Magnetic moments of Zn2FeGaO5 (P63/mmc)

The starting structure is that of Zn2InGaO5 (P63/mmc), with Ga replaced by Fe, and In replaced by Ga.

Method
VASP relaxed the atoms and the lattice in PBE+U, with PBE PAW potentials (O, Fe_pv, Zn, Ga_d), a 520 eV cutoff, Gaussian smearing of 0.05 eV, U = 5.3 eV on Fe d and 8×8×1 k-points along the computed cell's own vectors. r2SCAN was run once at that geometry, with no U, from the same starting spins. The spins are collinear and spin–orbit coupling is left out, so no moment has an orbital part. An atom's moment is the part within a sphere round it, so the atoms' moments needn't add up to the cell's. In a test, such moments on V to Ni lay typically 0.2 to 0.4 μB from measured ordered moments. In a test, a search of spin orders like the one below ended with antiparallel spins for three in four known antiferromagnets, and with parallel ones for seven in eight ferromagnets.

Computing times, on virtual CPUs of a shared server
Method | k-points | Work | Runs | Total CPU time
PBE+U (VASP) | 8×8×1 | 1 cell of 18 atoms, relaxed | 3 | 20 min
r2SCAN (VASP) | 8×8×1 | 1 cell of 18 atoms, fixed geometry | 1 | 50 min
A total includes any relaxation, mostly from another method's geometry, and further runs for band edges, spin states, other properties or references, whose cells and meshes can differ.

The PBE+U formation energy is against the pure elements, each relaxed by the same method but with no U on Fe. It includes the fitted corrections of Wang et al. (2021) that the Materials Project uses: −0.687 eV for each O and −2.256 eV for each Fe. In a test on known compounds, such values lay typically 0.05 eV per atom from measured enthalpies, and over 0.18 in one case of ten. It doesn't show whether the crystal is stable against other compounds.

Structure
The crystal is hexagonal (P63/mmc). Its 18-atom cell in POSCAR format:
Zn2FeGaO5
1.0
3.2573 0 0
-1.6287 2.8209 0
0 0 22.7984
O Fe Zn Ga
10 2 4 2
Direct
0.3333 0.6667 0.542
0 0 0.6593
0.3333 0.6667 0.75
0 0 0.8407
0.3333 0.6667 0.958
0.6667 0.3333 0.042
0 0 0.1593
0.6667 0.3333 0.25
0 0 0.3407
0.6667 0.3333 0.458
0 0 0.75
0 0 0.25
0.3333 0.6667 0.6296
0.3333 0.6667 0.8704
0.6667 0.3333 0.1296
0.6667 0.3333 0.3704
0 0 0.5
0 0 0

Spin moments in μB, in the same order of atoms:
PBE+U: 0.01 0.10 0.28 0.10 0.01 0.01 0.10 0.28 0.10 0.01 4.32 4.32 0.01 0.01 0.01 0.01 0.00 0.00
r2SCAN: 0.01 0.12 0.39 0.12 0.01 0.01 0.12 0.39 0.12 0.01 4.13 4.13 0.01 0.01 0.01 0.01 0.00 0.00

Results
Net spin moment of the 18-atom cell: PBE+U gives 10.00 μB, r2SCAN gives 10.01 μB
Formation energy: PBE+U gives −1.812 eV/atom
Volume: PBE+U gives 11.64 Å³ per atom

In PBE+U the state given has parallel spins, and a gap at the computed k-points. Its spins started with sizes of 5 μB on Fe. The crystal was first relaxed from a start with parallel spins, and one other pattern of signs was then tried at that geometry. The first state is the one given. The other had antiparallel spins that cancel, and lay within 1 meV per atom of Fe of it, above or below. So small a difference leaves the true order open. The relaxation kept the symmetry of the atoms and their starting spins. Any distortions of under 0.02 Å were then averaged out.